Relaxed structures: Ge2STe

In Ge2STe, every Ge atom was replaced by Cd or Sn. Each began in the structure of Ge2STe, and the atoms and the lattice relaxed within its symmetry.

Ge2STe (P4/mmm), unstable to distortion according to a learned potential, relaxed in r2SCAN:
{"group": "P4/mmm", "cell": {"a": 4.048, "c": 5.727}, "sites": [["Ge", "1b", 0, 0, 0.5], ["Ge", "1c", 0.5, 0.5, 0], ["S", "1a", 0, 0, 0], ["Te", "1d", 0.5, 0.5, 0.5]]}

Cd2STe (P4/mmm), unstable to distortion according to a learned potential, relaxed in r2SCAN:
{"group": "P4/mmm", "cell": {"a": 4.109, "c": 5.779}, "sites": [["Cd", "1b", 0, 0, 0.5], ["Cd", "1c", 0.5, 0.5, 0], ["S", "1a", 0, 0, 0], ["Te", "1d", 0.5, 0.5, 0.5]]}

Sn2STe (P4/mmm), unstable to distortion according to a learned potential, relaxed in r2SCAN:
{"group": "P4/mmm", "cell": {"a": 4.331, "c": 6.132}, "sites": [["S", "1a", 0, 0, 0], ["Sn", "1b", 0, 0, 0.5], ["Sn", "1c", 0.5, 0.5, 0], ["Te", "1d", 0.5, 0.5, 0.5]]}

Sn2STe (P4/mmm), held on the lattice of Ge2STe, relaxed in r2SCAN:
{"group": "P4/mmm", "cell": {"a": 4.049, "c": 5.724}, "sites": [["S", "1a", 0, 0, 0], ["Sn", "1b", 0, 0, 0.5], ["Sn", "1c", 0.5, 0.5, 0], ["Te", "1d", 0.5, 0.5, 0.5]]}

Sn2STe (P4/mmm), held on the lattice of Ge2STe, relaxed in PBE:
{"group": "P4/mmm", "cell": {"a": 4.077, "c": 5.768}, "sites": [["S", "1a", 0, 0, 0], ["Sn", "1b", 0, 0, 0.5], ["Sn", "1c", 0.5, 0.5, 0], ["Te", "1d", 0.5, 0.5, 0.5]]}
